Relaxed structures: Mg3Zn8Al

One point defect at a time was put into Mg3Zn8Al: Al-on-Mg antisite (next to 1 Al, 3 Mg and 12 Zn); Al-on-Zn antisite (site 2 of 4). The perfect cell has 36 atoms. Its lattice was held, and the atoms relaxed.

Mg3Zn8Al (Cm), relaxed in r2SCAN:
{"group": "Cm", "cell": {"a": 8.888, "b": 5.132, "c": 8.842, "beta": 109.58}, "sites": [["Al", "2a", 0.1276, 0.5, 0.8831], ["Mg", "2a", 0.0007, 0, 0.0017], ["Mg", "2a", 0.0025, 0.5, 0.5079], ["Mg", "2a", 0.1257, 0, 0.3772], ["Zn", "2a", 0.063, 0.5, 0.1893], ["Zn", "2a", 0.0641, 0, 0.6933], ["Zn", "2a", 0.3134, 0, 0.9415], ["Zn", "2a", 0.3141, 0.5, 0.4414], ["Zn", "4b", 0.313, 0.2501, 0.1893], ["Zn", "4b", 0.3148, 0.2503, 0.6929]]}

Mg3Zn8Al (Cm), relaxed in PBEsol:
{"group": "Cm", "cell": {"a": 8.873, "b": 5.123, "c": 8.824, "beta": 109.59}, "sites": [["Al", "2a", 0.1272, 0.5, 0.8826], ["Mg", "2a", 0.0007, 0, 0.0017], ["Mg", "2a", 0.0024, 0.5, 0.5077], ["Mg", "2a", 0.1258, 0, 0.3773], ["Zn", "2a", 0.0632, 0.5, 0.1897], ["Zn", "2a", 0.064, 0, 0.6931], ["Zn", "2a", 0.3133, 0, 0.9415], ["Zn", "2a", 0.3141, 0.5, 0.4413], ["Zn", "4b", 0.3131, 0.2501, 0.1897], ["Zn", "4b", 0.3147, 0.2502, 0.6927]]}

Mg3Zn8Al (Cm), relaxed in r2SCAN+D3(BJ):
{"group": "Cm", "cell": {"a": 8.813, "b": 5.088, "c": 8.771, "beta": 109.57}, "sites": [["Al", "2a", 0.1276, 0.5, 0.8828], ["Mg", "2a", 0.0008, 0, 0.002], ["Mg", "2a", 0.0023, 0.5, 0.5074], ["Mg", "2a", 0.1257, 0, 0.3773], ["Zn", "2a", 0.0631, 0.5, 0.1894], ["Zn", "2a", 0.064, 0, 0.6931], ["Zn", "2a", 0.3133, 0, 0.9416], ["Zn", "2a", 0.314, 0.5, 0.4414], ["Zn", "4b", 0.3131, 0.2501, 0.1894], ["Zn", "4b", 0.3148, 0.2504, 0.693]]}

A neutral Al-on-Mg antisite (next to 1 Al, 3 Mg and 12 Zn) in Mg3Zn8Al (Cm), 36-atom cell, relaxed in r2SCAN:
36
Lattice="-2.5658 1.4813 8.3312 7.6973 -4.444 0 0 8.8881 0" pbc="T T T"
Zn 5.135 -2.965 0.484
Zn 2.566 1.484 0.487
Zn -0.002 5.924 0.487
Al 2.562 -1.479 1.038
Al 0.004 2.959 0.97
Al 5.137 2.961 0.97
Zn 6.424 -3.709 2.553
Zn 5.125 -1.483 2.56
Zn 1.288 0.739 2.563
Zn 3.848 0.747 2.562
Zn 6.402 0.738 2.564
Zn 2.562 2.974 2.564
Zn 1.277 5.183 2.562
Zn 3.847 5.191 2.56
Zn 0.004 7.403 2.563
Al 2.569 -1.483 4.082
Mg -0.001 2.962 4.105
Mg 5.132 2.964 4.105
Zn 0.003 -0.002 4.652
Zn 5.126 0 4.657
Zn 2.563 4.449 4.657
Mg 5.101 -2.945 5.179
Mg 2.565 1.444 5.183
Mg 0.032 5.945 5.183
Zn 1.283 -0.741 6.749
Zn 3.845 -0.742 6.747
Zn 0.008 1.479 6.748
Zn -1.286 3.695 6.749
Zn 3.854 3.71 6.749
Zn 2.565 5.929 6.747
Zn -1.276 8.141 6.748
Zn 5.126 1.479 6.753
Zn 1.282 3.71 6.753
Mg -2.559 1.477 8.309
Mg 2.56 1.477 8.311
Mg 0 5.932 8.311

A neutral Al-on-Mg antisite (next to 1 Al, 3 Mg and 12 Zn) in Mg3Zn8Al (Cm), 36-atom cell, relaxed in PBEsol:
36
Lattice="-2.5615 1.4789 8.3132 7.6845 -4.4367 0 0 8.8733 0" pbc="T T T"
Zn 5.129 -2.961 0.483
Zn 2.562 1.482 0.487
Zn -0.003 5.914 0.487
Al 2.56 -1.478 1.03
Al 0.004 2.953 0.974
Al 5.129 2.957 0.974
Zn 6.413 -3.703 2.55
Zn 5.119 -1.48 2.554
Zn 1.286 0.737 2.56
Zn 3.843 0.746 2.556
Zn 6.392 0.74 2.56
Zn 2.556 2.968 2.56
Zn 1.275 5.172 2.556
Zn 3.841 5.18 2.554
Zn 0.005 7.391 2.56
Al 2.565 -1.481 4.075
Mg -0.001 2.957 4.098
Mg 5.123 2.959 4.098
Zn 0 0 4.642
Zn 5.12 0.001 4.646
Zn 2.559 4.439 4.646
Mg 5.096 -2.942 5.167
Mg 2.56 1.445 5.171
Mg 0.028 5.934 5.171
Zn 1.281 -0.739 6.732
Zn 3.838 -0.74 6.727
Zn 0.007 1.477 6.733
Zn 5.117 1.477 6.736
Zn -1.284 3.692 6.733
Zn 1.279 3.703 6.736
Zn 3.845 3.703 6.733
Zn 2.56 5.919 6.727
Zn -1.276 8.129 6.733
Mg -2.555 1.475 8.292
Mg 2.556 1.475 8.294
Mg 0.001 5.923 8.294

A neutral Al-on-Mg antisite (next to 1 Al, 3 Mg and 12 Zn) in Mg3Zn8Al (Cm), 36-atom cell, relaxed in r2SCAN+D3(BJ):
36
Lattice="-2.5441 1.4688 8.2645 7.6323 -4.4065 0 0 8.813 0" pbc="T T T"
Zn 5.091 -2.94 0.479
Zn 2.545 1.47 0.484
Zn -0.001 5.874 0.484
Al 2.537 -1.465 1.024
Al 0.004 2.935 0.964
Al 5.093 2.936 0.964
Zn 6.37 -3.678 2.532
Zn 5.081 -1.471 2.54
Zn 1.277 0.733 2.542
Zn 3.815 0.74 2.543
Zn 6.348 0.731 2.544
Zn 2.541 2.95 2.544
Zn 1.267 5.139 2.543
Zn 3.814 5.148 2.54
Zn 0.004 7.341 2.542
Al 2.547 -1.471 4.059
Mg 0 2.936 4.075
Mg 5.089 2.938 4.075
Zn 0.005 -0.003 4.614
Zn 5.081 -0.001 4.619
Zn 2.541 4.413 4.619
Mg 5.062 -2.923 5.139
Mg 2.543 1.437 5.143
Mg 0.028 5.892 5.143
Zn 1.273 -0.735 6.691
Zn 3.814 -0.736 6.692
Zn 0.008 1.465 6.694
Zn 5.083 1.468 6.698
Zn -1.275 3.665 6.694
Zn 1.271 3.677 6.698
Zn 3.821 3.678 6.694
Zn 2.544 5.878 6.692
Zn -1.265 8.073 6.694
Mg 5.094 -2.941 8.24
Mg 2.539 1.466 8.242
Mg 0 5.882 8.242

A neutral Al-on-Zn antisite (site 2 of 4) in Mg3Zn8Al (Cm), 36-atom cell, relaxed in r2SCAN:
36
Lattice="-2.5658 1.4813 8.3312 7.6973 -4.444 0 0 8.8881 0" pbc="T T T"
Zn 2.567 1.48 0.487
Zn 0.006 5.935 0.487
Zn 5.126 5.915 0.487
Al 0.012 2.956 0.979
Al 5.13 2.967 0.972
Al 2.562 7.406 0.972
Zn 5.13 -1.487 2.543
Zn 3.842 0.745 2.548
Zn 6.418 0.745 2.543
Zn 1.274 0.747 2.556
Zn 2.556 2.968 2.556
Zn 1.29 5.187 2.553
Zn 3.846 5.177 2.557
Zn 6.416 5.177 2.553
Zn 0.005 7.413 2.557
Mg 0.007 2.959 4.098
Mg 5.131 2.972 4.095
Mg 2.558 7.403 4.095
Al 5.132 0 4.658
Zn 2.566 4.446 4.653
Zn -0.001 8.887 4.653
Mg 2.556 1.487 5.193
Mg 0.013 5.931 5.194
Mg 5.133 5.912 5.194
Zn 3.841 -0.743 6.77
Zn 0.005 1.479 6.755
Zn 5.13 1.489 6.77
Zn -1.273 3.698 6.764
Zn 1.288 3.7 6.755
Zn 3.85 3.71 6.753
Zn 2.56 5.923 6.755
Zn 1.278 8.143 6.753
Zn -1.284 8.153 6.755
Mg 5.132 -2.961 8.316
Mg 2.566 1.481 8.316
Mg -0.001 5.924 8.316

A neutral Al-on-Zn antisite (site 2 of 4) in Mg3Zn8Al (Cm), 36-atom cell, relaxed in PBEsol:
36
Lattice="-2.5615 1.4789 8.3132 7.6845 -4.4367 0 0 8.8733 0" pbc="T T T"
Zn 2.562 1.479 0.486
Zn 0.008 5.926 0.487
Zn 5.118 5.904 0.487
Al 0.011 2.951 0.981
Al 5.123 2.96 0.973
Al 2.56 7.394 0.973
Zn 5.121 -1.484 2.536
Zn 3.836 0.743 2.539
Zn 6.408 0.744 2.536
Zn 1.288 5.179 2.55
Zn 6.405 5.169 2.55
Zn 1.272 0.746 2.553
Zn 2.552 2.962 2.553
Zn 3.839 5.17 2.552
Zn 0.004 7.401 2.552
Mg 0.009 2.953 4.091
Mg 5.122 2.969 4.088
Mg 2.552 7.389 4.088
Al 5.123 0 4.647
Zn 2.563 4.439 4.644
Zn -0.001 8.871 4.644
Mg 2.549 1.486 5.18
Mg 0.014 5.923 5.182
Mg 5.124 5.9 5.182
Zn 0.005 1.477 6.737
Zn -1.272 3.692 6.749
Zn 1.285 3.694 6.737
Zn 3.844 3.703 6.736
Zn 2.556 5.912 6.739
Zn -1.28 8.14 6.739
Zn 1.277 8.13 6.736
Zn 3.835 -0.742 6.755
Zn 5.122 1.486 6.755
Mg 5.124 -2.956 8.299
Mg 2.562 1.479 8.295
Mg -0.001 5.914 8.299

A neutral Al-on-Zn antisite (site 2 of 4) in Mg3Zn8Al (Cm), 36-atom cell, relaxed in r2SCAN+D3(BJ):
36
Lattice="-2.5441 1.4688 8.2645 7.6323 -4.4065 0 0 8.813 0" pbc="T T T"
Zn 2.543 1.469 0.482
Zn 0.009 5.881 0.484
Zn 5.088 5.865 0.484
Al 0.01 2.932 0.972
Al 5.087 2.942 0.967
Al 2.539 7.343 0.967
Zn 5.087 -1.473 2.523
Zn 1.264 0.739 2.536
Zn 3.811 0.738 2.525
Zn 6.364 0.738 2.523
Zn 2.536 2.942 2.536
Zn 1.28 5.143 2.535
Zn 3.814 5.135 2.536
Zn 6.362 5.133 2.535
Zn 0.004 7.349 2.536
Mg 0.009 2.933 4.069
Mg 5.088 2.948 4.066
Mg 2.536 7.339 4.066
Al 5.086 0.001 4.619
Zn 2.546 4.407 4.616
Zn 0.001 8.811 4.616
Mg 2.533 1.475 5.149
Mg 0.013 5.881 5.151
Mg 5.089 5.861 5.151
Zn 3.808 -0.736 6.713
Zn 0.005 1.467 6.7
Zn 5.086 1.477 6.713
Zn -1.263 3.667 6.706
Zn 1.276 3.669 6.7
Zn 3.817 3.68 6.702
Zn 2.539 5.874 6.698
Zn -1.274 8.084 6.698
Zn 1.266 8.074 6.702
Mg 5.089 -2.937 8.247
Mg 2.543 1.47 8.246
Mg -0.001 5.874 8.247
